Relaxed structures: Pd

Hydrostatic pressure was applied to Pd. The atoms and the lattice relaxed at each pressure.

Pd (Fm-3m), at 5 GPa, relaxed in LDA (SIESTA):
{"group": "Fm-3m", "cell": {"a": 3.814}, "sites": [["Pd", "4a", 0, 0, 0]]}

Pd (Fm-3m), at 10 GPa, relaxed in PBEsol (our DFT code):
{"group": "Fm-3m", "cell": {"a": 3.819}, "sites": [["Pd", "4a", 0, 0, 0]]}

Pd (Fm-3m), at 10 GPa, relaxed in r2SCAN (our DFT code):
{"group": "Fm-3m", "cell": {"a": 3.847}, "sites": [["Pd", "4a", 0, 0, 0]]}

Pd (Fm-3m), at 10 GPa, relaxed in LDA (SIESTA):
{"group": "Fm-3m", "cell": {"a": 3.791}, "sites": [["Pd", "4a", 0, 0, 0]]}

Pd (Fm-3m), at 15 GPa, relaxed in PBEsol (our DFT code):
{"group": "Fm-3m", "cell": {"a": 3.796}, "sites": [["Pd", "4a", 0, 0, 0]]}

Pd (Fm-3m), at 15 GPa, relaxed in PBE (Quantum ESPRESSO):
{"group": "Fm-3m", "cell": {"a": 3.854}, "sites": [["Pd", "4a", 0, 0, 0]]}

Pd (Fm-3m), at 15 GPa, relaxed in r2SCAN (our DFT code):
{"group": "Fm-3m", "cell": {"a": 3.821}, "sites": [["Pd", "4a", 0, 0, 0]]}

Pd (Fm-3m), at 15 GPa, relaxed in LDA (SIESTA):
{"group": "Fm-3m", "cell": {"a": 3.77}, "sites": [["Pd", "4a", 0, 0, 0]]}

Pd (Fm-3m), at 20 GPa, relaxed in PBEsol (our DFT code):
{"group": "Fm-3m", "cell": {"a": 3.774}, "sites": [["Pd", "4a", 0, 0, 0]]}

Pd (Fm-3m), at 20 GPa, relaxed in r2SCAN (our DFT code):
{"group": "Fm-3m", "cell": {"a": 3.798}, "sites": [["Pd", "4a", 0, 0, 0]]}
